CuGaC (F-43m)

The starting structure is that of Be2C (Fm-3m), with Be replaced by equal parts of Cu and Ga in one ordered arrangement.

Structure relaxed by PBEsol in the program GPAW. Relaxed separately: the machine-learned potential PET-OMAD-S and BLYP (VASP).

Computing times, on virtual CPUs of a shared Intel Xeon server
Method | k-points | One run
PBEsol (GPAW) | 13×13×13 | 18 s on 2 CPUs
BLYP (VASP) | 13×13×13 | not given
r2SCAN (VASP) | 13×13×13 | not given
PET-OMAD-S | n/a | under 1 s on 1 CPU
One run is the wall time to compute the 3-atom cell from scratch, at fixed geometry with those k-points, plus any analysis of its bands, orbitals and charges, which differs between methods.

A machine-learned potential finds that this structure, once disturbed, distorts and gains at least 260 meV per atom. PBEsol: This metal's shear constants change too much with the k-mesh or smearing to give. The formation energy's elemental references include diamond-cubic C. The density of states is a broadened average over interpolated bands, and can be 20% or more from the value at the Fermi level itself.

The crystal is cubic (F-43m). Its primitive cell in POSCAR format:
CuGaC
1.0
0 2.5523 2.5523
2.5523 0 2.5523
2.5523 2.5523 0
C Cu Ga
1 1 1
Direct
0 0 0
0.25 0.25 0.25
0.75 0.75 0.75

Property | Method and value
Formation energy (eV/atom) | PBEsol gives 0.754, PET-OMAD-S gives 0.720, BLYP gives 0.811
Volume per atom (Å³) | PBEsol gives 11.08, PET-OMAD-S gives 10.97, BLYP gives 12.14
Density of states at E_F (states/eV per atom) | PBEsol gives 0.04, BLYP gives 0.10
Highest phonon at Γ (cm⁻¹) | PBEsol gives 295, PET-OMAD-S gives 271

It has no band gap in PBEsol. In VASP, PBEsol gives a highest TO phonon at Γ of 269 cm⁻¹.

At 0 K, PBEsol finds it unstable against strain. In PBEsol it is unstable against its elements.